Relaxed structures: LaCrO3

In LaCrO3, every Cr atom was replaced by Al or Fe. Each began in the structure of LaCrO3, and the atoms and the lattice relaxed within its symmetry.

LaAlO3 (R-3c), held on the lattice of LaCrO3, relaxed in PBE (Quantum ESPRESSO):
{"group": "R-3c", "cell": {"a": 5.551, "c": 13.303}, "sites": [["Al", "6b", 0, 0, 0], ["La", "6a", 0, 0, 0.25], ["O", "18e", 0, 0.4517, 0.25]]}
